Cs4Cr2S5 (Cm)

Cs4Cr2S5 was built from Cs4V2S5 (Cm; itself made from Cs4Sb2O5 by substitution) by replacing V by Cr.

We optimised the atoms and lattice with plane-wave PBEsol, keeping the symmetry. We then ran the hybrid HSE06 on the result. For comparison we relaxed it with the machine-learned potential PET-OMat-S.

Computing times, on virtual CPUs of a shared Intel Xeon (Granite Rapids) server
Method | k-points | One run
PBEsol | 5×5×4 | 1.9 min on 8 CPUs
r2SCAN | 5×5×4 | 3.9 min on 6 CPUs
HSE06 | 3×3×2 | 6.1 min on 6 CPUs
PET-OMat-S | n/a | under 1 s on 1 CPU
One run is the wall time to compute the 11-atom cell from scratch, at fixed geometry with those k-points, plus any analysis of its bands, orbitals and charges, which differs between methods.

An atom moved by 1.4 Å as the cell relaxed, so its bonds may not be those that it was built with. The cell's proportions changed by 24% as it relaxed. The formation energy's elemental references include the S8 molecule. Bulk Cs4Cr2S5 was computed with parallel spins. At its relaxed geometry under PBEsol, the lower of two antiparallel starts ends within 15 meV per magnetic atom, so the true order is left open.

The crystal is monoclinic (Cm). Its primitive cell in extended XYZ format, in Å:
11
Lattice="1.05 -5.7728 -3.9412 1.05 -5.7728 3.9412 -9.5213 0.9912 0" pbc="T T T"
S -6.328 -5.589 -1.813
S -0.979 -4.202 1.789
S -0.979 -4.202 -1.789
S -6.328 -5.589 1.813
S -3.16 -6.68 0
Cr -5.227 -5.924 0
Cr -1.984 -4.814 0
Cs -0.641 -0.791 0
Cs -2.836 -10.201 0
Cs 0.412 -7.434 0
Cs -7.42 -2.691 0

Property | PBEsol | HSE06 | PET-OMat-S
Band gap (eV) | 0.42 | 1.90 | n/a
Formation energy (eV/atom) | −0.824 | n/a | −0.855
Spin moment per atom (μB) | 0.55 | 0.55 | n/a
Volume per atom (Å³) | 38.64 | n/a | 41.71
Bulk modulus (GPa) | n/a | n/a | 11

In PBEsol the valence edge is mainly S p and Cr d; the conduction edge is mainly Cr d and S p.

At 0 K, PET-OMat-S finds no imaginary vibration in a supercell of 44 atoms.